Relaxed structures: Ba5SnS6

One point defect at a time was put into Ba5SnS6: Ba interstitial; Ar interstitial. The perfect cell has 36 atoms. Its lattice was held, and the atoms relaxed.

Ba5SnS6 (C2/m), relaxed in optB88-vdW (CP2K):
{"group": "C2/m", "cell": {"a": 7.814, "b": 13.531, "c": 7.808, "beta": 109.47}, "sites": [["Ba", "2a", 0, 0, 0], ["Ba", "4g", 0, 0.3345, 0], ["Ba", "4h", 0, 0.1669, 0.5], ["S", "4i", 0.2442, 0.5, 0.2543], ["S", "8j", 0.2451, 0.337, 0.7462], ["Sn", "2d", 0, 0.5, 0.5]]}

A neutral Ba interstitial in Ba5SnS6 (C2/m), 36-atom cell, relaxed in HSE06 (our DFT code):
37
Lattice="-1.2935 -6.7044 -7.2928 -1.2935 6.7044 -7.2928 10.3215 0 -7.2946" pbc="T T T"
Ba 6.336 -2.202 -18.175
Ba 6.336 1.96 -18.175
Sn 2.441 -0.121 -17.963
S 7.556 -4.125 -16.277
S 3.732 -2.218 -16.309
S 7.738 -0.121 -16.261
S 3.732 1.976 -16.309
S 7.556 3.883 -16.277
Ba 5.125 -0.121 -14.52
Ba 9.034 -2.337 -14.399
Ba 9.034 2.095 -14.399
Ba 4.909 -4.394 -14.336
Ba 1.263 -2.252 -14.33
Ba 1.263 2.01 -14.33
Ba 4.909 4.151 -14.336
Sn -1.301 -0.121 -13.859
S 6.077 6.583 -12.646
S 2.492 -4.505 -12.457
S -1.338 -2.437 -12.456
S 6.484 -2.147 -12.541
S 2.742 -0.121 -12.5
S 6.484 1.905 -12.541
S -1.338 2.194 -12.456
S 2.492 4.263 -12.457
Sn 7.59 -0.121 -11.301
Ba 0.077 -0.121 -10.707
Ba -0.082 -4.554 -10.607
Ba 3.86 -2.326 -10.639
Ba 3.86 2.084 -10.639
Ba -0.082 4.312 -10.607
S 1.484 6.583 -9.192
S 1.324 -2.333 -8.814
S 1.324 2.091 -8.814
S 5.156 -0.121 -8.709
Ba 8.616 -0.121 -8.063
Ba 2.573 -0.121 -6.91
S -0.27 -0.121 -5.107

A neutral Ba interstitial in Ba5SnS6 (C2/m), 36-atom cell, relaxed in PBEsol (our DFT code):
37
Lattice="-1.2778 -6.6246 -7.2075 -1.2778 6.6246 -7.2075 10.2004 0 -7.2101" pbc="T T T"
Ba 6.27 -2.179 -17.979
Ba 6.27 1.94 -17.979
S 7.467 -4.093 -16.096
S 3.702 -2.195 -16.132
S 7.648 -0.12 -16.083
S 3.703 1.956 -16.132
S 7.467 3.854 -16.097
Ba 5.068 -0.12 -14.354
Ba 4.856 -4.312 -14.18
Ba 8.936 -2.3 -14.233
Ba 1.254 -2.248 -14.159
Ba 1.255 2.008 -14.159
Ba 8.936 2.06 -14.233
Ba 4.856 4.072 -14.18
Sn -1.319 -0.12 -13.711
S 6.403 -2.149 -12.403
S 2.7 -0.12 -12.37
S 6.403 1.91 -12.403
S 2.484 -4.485 -12.288
S -1.296 2.214 -12.318
S 2.484 4.245 -12.288
Sn 7.509 -0.12 -11.143
Ba 0.07 -0.12 -10.596
Sn 3.699 6.505 -10.599
Ba -0.077 -4.518 -10.466
Ba 3.824 -2.297 -10.521
Ba 3.824 2.058 -10.521
Ba -0.077 4.279 -10.466
S 1.403 6.505 -8.982
S 1.319 -2.299 -8.72
S 1.319 2.06 -8.72
S 5.133 -0.12 -8.626
Ba 8.442 -0.12 -7.933
Ba 2.541 -0.12 -6.838
S 7.187 -0.12 -5.233
S -0.228 -0.12 -5.053
S -0.019 4.171 -5.11

A neutral Ba interstitial in Ba5SnS6 (C2/m), 36-atom cell, relaxed in r2SCAN (our DFT code):
37
Lattice="-1.2964 -6.7205 -7.311 -1.2964 6.7205 -7.311 10.347 0 -7.3132" pbc="T T T"
Ba 6.351 -2.204 -18.226
Ba 6.351 1.961 -18.226
Sn 2.455 -0.121 -17.998
S 3.742 -2.216 -16.358
S 3.742 1.973 -16.358
S 7.576 -4.13 -16.316
S 7.761 -0.121 -16.302
S 7.576 3.887 -16.316
Ba 5.141 -0.121 -14.558
Ba 4.924 -4.395 -14.371
Ba 1.264 -2.259 -14.37
Ba 9.062 -2.34 -14.434
Ba 1.264 2.016 -14.37
Ba 9.062 2.097 -14.434
Ba 4.924 4.153 -14.371
Sn -1.318 -0.121 -13.9
S 6.501 -2.159 -12.574
S 6.501 1.916 -12.574
S 2.497 -4.504 -12.488
S -1.34 -2.441 -12.491
S 2.748 -0.121 -12.537
S -1.34 2.198 -12.491
S 2.497 4.261 -12.488
Sn 7.608 -0.121 -11.337
Ba 3.874 -2.328 -10.664
Ba 0.079 -0.121 -10.734
Ba 3.874 2.085 -10.664
Ba -0.081 -4.563 -10.63
Ba -0.081 4.32 -10.63
S 1.493 6.599 -9.215
S 1.331 -2.336 -8.834
S 1.331 2.093 -8.834
S 5.167 -0.121 -8.726
Ba 8.615 -0.121 -8.091
Ba 2.582 -0.121 -6.912
S 7.378 -0.121 -5.362
S -0.263 -0.121 -5.112

A neutral Ba interstitial in Ba5SnS6 (C2/m), 36-atom cell, relaxed in optB88-vdW (CP2K):
37
Lattice="-1.3051 -6.7655 -7.3614 -1.3051 6.7655 -7.3614 10.4156 0 -7.3635" pbc="T T T"
Ba 6.389 1.991 -18.351
S 3.786 -2.267 -16.45
S 3.786 2.022 -16.45
S 7.634 -4.176 -16.438
S 7.796 -0.122 -16.419
S 7.634 3.932 -16.438
Ba 5.163 -0.122 -14.654
Ba 4.958 -4.426 -14.488
Ba 1.282 -2.297 -14.466
Ba 9.111 -2.343 -14.525
Ba 1.282 2.052 -14.466
Ba 9.111 2.098 -14.525
Ba 4.958 4.182 -14.488
Sn -1.299 -0.122 -13.988
S 6.508 -2.217 -12.662
S 6.508 1.972 -12.662
S 6.104 6.643 -12.744
S 2.524 -4.573 -12.573
S 2.751 -0.122 -12.623
S -1.346 2.271 -12.573
S 2.524 4.329 -12.573
Sn 7.625 -0.122 -11.347
Ba 7.694 4.53 -10.99
Ba 0.064 -0.122 -10.803
Sn 3.767 6.643 -10.832
Ba -0.081 -4.612 -10.704
Ba 3.889 -2.354 -10.748
Ba 3.889 2.109 -10.748
Ba -0.081 4.368 -10.704
S 1.461 6.643 -9.231
S 1.33 -2.354 -8.904
S 1.33 2.109 -8.904
S 5.228 -0.122 -8.84
Ba 8.766 -0.122 -8.087
Ba 2.584 -0.122 -6.996
S -0.205 -0.122 -5.159
S -0.041 4.25 -5.212

A neutral Ar interstitial in Ba5SnS6 (C2/m), 36-atom cell, relaxed in HSE06 (our DFT code):
37
Lattice="-1.2935 -6.7044 -7.2928 -1.2935 6.7044 -7.2928 10.3215 0 -7.2946" pbc="T T T"
Ba 6.412 2.189 -18.213
S 8.026 0.049 -16.592
Ar 6.261 -2.266 -15.442
Ba 1.262 -2.166 -14.578
Ba -2.493 -0.017 -14.615
Ba 1.332 2.231 -14.575
Ba 8.982 2.189 -14.592
Ba 5.039 0.227 -14.513
S 2.608 0.024 -12.797
S 6.4 2.311 -12.85
S 6.618 6.643 -12.809
S -1.196 2.134 -12.629
S 6.629 -2.06 -12.428
Ba 7.817 4.386 -11.136
Ba 0.033 -4.382 -10.957
Ba 3.835 -2.227 -10.923
Sn 7.925 -0.231 -10.93
Ba 3.87 2.206 -10.94
Ba -0.001 4.47 -10.922
Sn 3.673 6.478 -10.868
Sn -0.093 0.238 -10.827
S 4.825 4.701 -9.392
S 8.992 -2.137 -9.231
S 1.147 2.113 -9.226
S 5.168 -4.405 -9.072
S 5.037 0.01 -9.055
S 9.207 2.097 -9.118
S 1.321 -2.253 -9.012
Ba 6.429 -2.17 -7.318
Ba 2.513 0.023 -7.257
Ba -1.157 -2.288 -7.234
Ba 6.391 1.883 -7.155
S 3.82 2.346 -5.598
S -0.023 4.384 -5.596
S 3.882 -2.13 -5.364
S -0.142 -0.031 -5.346
S 2.742 0.008 -1.971

A neutral Ar interstitial in Ba5SnS6 (C2/m), 36-atom cell, relaxed in PBEsol (our DFT code):
37
Lattice="-1.2778 -6.6246 -7.2075 -1.2778 6.6246 -7.2075 10.2004 0 -7.2101" pbc="T T T"
Ba 6.353 2.165 -17.999
S 7.933 0.046 -16.379
Ar 6.26 -2.256 -15.301
Ba 1.253 -2.155 -14.422
Ba -2.475 -0.008 -14.437
Ba 1.295 2.222 -14.398
Ba 8.902 2.177 -14.429
Ba 4.98 0.159 -14.326
S 6.349 2.239 -12.676
S 6.483 6.565 -12.651
S 2.532 0.026 -12.619
S -1.202 2.134 -12.514
S 6.48 -2.099 -12.323
Ba 7.703 4.356 -11.011
Ba 0.012 -4.349 -10.826
Ba 3.795 -2.205 -10.805
Ba 3.83 2.205 -10.81
Ba 0.01 4.424 -10.792
Sn 7.785 -0.138 -10.746
Sn -0.039 0.147 -10.716
Sn 3.686 6.498 -10.73
S 4.814 4.649 -9.251
S 1.417 -6.592 -9.126
S 8.891 -2.122 -9.09
S 8.992 1.97 -9.102
S 1.186 2.111 -9.097
S 5.07 -4.423 -9.001
S 1.264 -2.176 -8.957
S 5.055 0.005 -8.991
Ba 6.353 -2.179 -7.241
Ba 2.508 0.021 -7.181
Ba -1.148 -2.229 -7.11
Ba 6.307 1.921 -7.059
S 3.766 2.284 -5.487
S 0.006 4.389 -5.484
S 3.844 -2.116 -5.336
S -0.101 -0.007 -5.309

A neutral Ar interstitial in Ba5SnS6 (C2/m), 36-atom cell, relaxed in r2SCAN (our DFT code):
37
Lattice="-1.2964 -6.7205 -7.311 -1.2964 6.7205 -7.311 10.347 0 -7.3132" pbc="T T T"
Ba 6.422 2.192 -18.26
S 8.046 0.047 -16.635
Ar 6.29 -2.272 -15.483
Ba -2.49 -0.018 -14.652
Ba 1.265 -2.176 -14.62
Ba 5.059 0.219 -14.556
Ba 1.34 2.235 -14.609
Ba 8.997 2.198 -14.628
S 6.411 2.318 -12.883
S 2.618 0.018 -12.834
S 6.639 6.661 -12.847
S -1.2 2.139 -12.657
S 6.642 -2.062 -12.462
Ba 7.832 4.396 -11.159
Ba 0.035 -4.388 -10.984
Sn 7.949 -0.234 -10.957
Ba 3.881 2.205 -10.97
Ba 3.842 -2.232 -10.95
Sn -0.097 0.249 -10.851
Ba -0.001 4.483 -10.948
Sn 3.683 6.488 -10.898
S 4.849 4.71 -9.417
S 9.015 -2.145 -9.252
S 1.151 2.122 -9.247
S 5.181 -4.412 -9.095
S 5.039 0.012 -9.072
S 9.229 2.097 -9.144
S 1.326 -2.262 -9.027
Ba 6.444 -2.17 -7.337
Ba 2.512 0.025 -7.269
Ba -1.163 -2.297 -7.25
Ba 6.407 1.902 -7.177
S 3.828 2.352 -5.61
S -0.023 4.392 -5.612
S 3.891 -2.138 -5.377
S -0.147 -0.028 -5.355
S 2.752 0.011 -1.978
